Relaxed structures: Ca3Co4Ga2

Films of Ca3Co4Ga2 with (010) faces were cut to different thicknesses. Each has the bulk's composition, and bare surfaces. Indices refer to the conventional cell of the ordered crystal (C2/m). The in-plane lattice was held at the bulk's, and all atoms relaxed.

Ca3Co4Ga2 (C2/m), spin-polarized, relaxed in PBEsol:
{"group": "C2/m", "cell": {"a": 10.32, "b": 4.087, "c": 7.976, "beta": 104.54}, "sites": [["Ca", "2a", 0, 0, 0], ["Ca", "4i", 0.1275, 0.5, 0.3761], ["Co", "4i", 0.0815, 0, 0.6306], ["Co", "4i", 0.2415, 0, 0.9228], ["Ga", "4i", 0.1712, 0.5, 0.7677]]}

The (010) surface of Ca3Co4Ga2 (C2/m), 4.1 Å film, spin-polarized, relaxed in PBEsol:
18
Lattice="7.9755 0 0 -2.5906 9.9898 0 0 0 15.0436" pbc="T T F"
Ca 3.209 1.91 6.016
Ca 2.176 8.08 6.016
Ga 6.853 0.818 6.188
Ca -1.295 4.995 6.184
Ga -1.468 9.172 6.188
Co 0.48 2.528 7.263
Co 1.655 4.519 7.339
Co 3.73 5.47 7.339
Co 4.905 7.462 7.263
Co 5.025 0.475 7.705
Co 0.36 9.514 7.705
Co 6.201 2.467 7.781
Co -0.816 7.523 7.781
Ca 0 0 8.86
Ga -0.173 4.177 8.855
Ga 5.557 5.812 8.855
Ca 3.472 3.085 9.028
Ca 1.913 6.905 9.028

The (010) surface of Ca3Co4Ga2 (C2/m), 6.1 Å film, spin-polarized, relaxed in PBEsol:
27
Lattice="7.9755 0 0 -2.5906 9.9898 0 0 0 17.0873" pbc="T T F"
Ca -1.295 4.995 6.13
Ca 2.806 1.388 6.393
Ca 2.579 8.602 6.393
Ga 5.93 1.679 6.601
Co 0.113 2.744 6.647
Co 1.915 4.179 6.551
Co 3.47 5.811 6.551
Co 5.272 7.245 6.647
Ga -0.545 8.311 6.601
Ca 0 0 8.544
Co 4.87 0.8 8.544
Co 6.891 2.65 8.544
Ga 1.441 3.071 8.544
Ca 4.269 3.929 8.544
Ca 1.116 6.06 8.544
Ga 3.944 6.919 8.544
Co -1.507 7.34 8.544
Co 0.515 9.19 8.544
Co 0.113 2.744 10.44
Co 5.272 7.245 10.44
Ga 5.93 1.679 10.486
Co 1.915 4.179 10.536
Co 3.47 5.811 10.536
Ga -0.545 8.311 10.486
Ca 2.806 1.388 10.694
Ca 2.579 8.602 10.694
Ca -1.295 4.995 10.957

The (010) surface of Ca3Co4Ga2 (C2/m), 8.2 Å film, spin-polarized, relaxed in PBEsol:
36
Lattice="7.9755 0 0 -2.5906 9.9898 0 0 0 19.131" pbc="T T F"
Ca 2.732 1.481 6.324
Ca -1.295 4.995 6.33
Ca 2.653 8.509 6.324
Ga 5.987 1.687 6.444
Ga -0.602 8.303 6.444
Co 0.115 2.758 6.72
Co 5.27 7.232 6.72
Co 1.868 4.221 6.755
Co 3.517 5.769 6.755
Co 4.819 0.795 8.279
Co 0.566 9.195 8.279
Ca 0 0 8.357
Co 6.794 2.497 8.533
Co -1.41 7.493 8.533
Ca 4.086 3.749 8.579
Ca 1.299 6.241 8.579
Ga 1.129 3.309 8.761
Ga 4.256 6.681 8.761
Ga 5.552 1.686 10.37
Ga -0.167 8.304 10.37
Ca 2.594 1.246 10.552
Co -0.114 2.498 10.598
Co 5.499 7.492 10.598
Ca 2.791 8.744 10.552
Ca -1.295 4.995 10.774
Co 1.862 4.2 10.852
Co 3.523 5.79 10.852
Co 4.812 0.774 12.376
Co 6.565 2.237 12.411
Co -1.18 7.752 12.411
Co 0.573 9.216 12.376
Ga 0.693 3.308 12.687
Ga 4.691 6.682 12.687
Ca 0 0 12.801
Ca 3.948 3.514 12.807
Ca 1.436 6.476 12.807
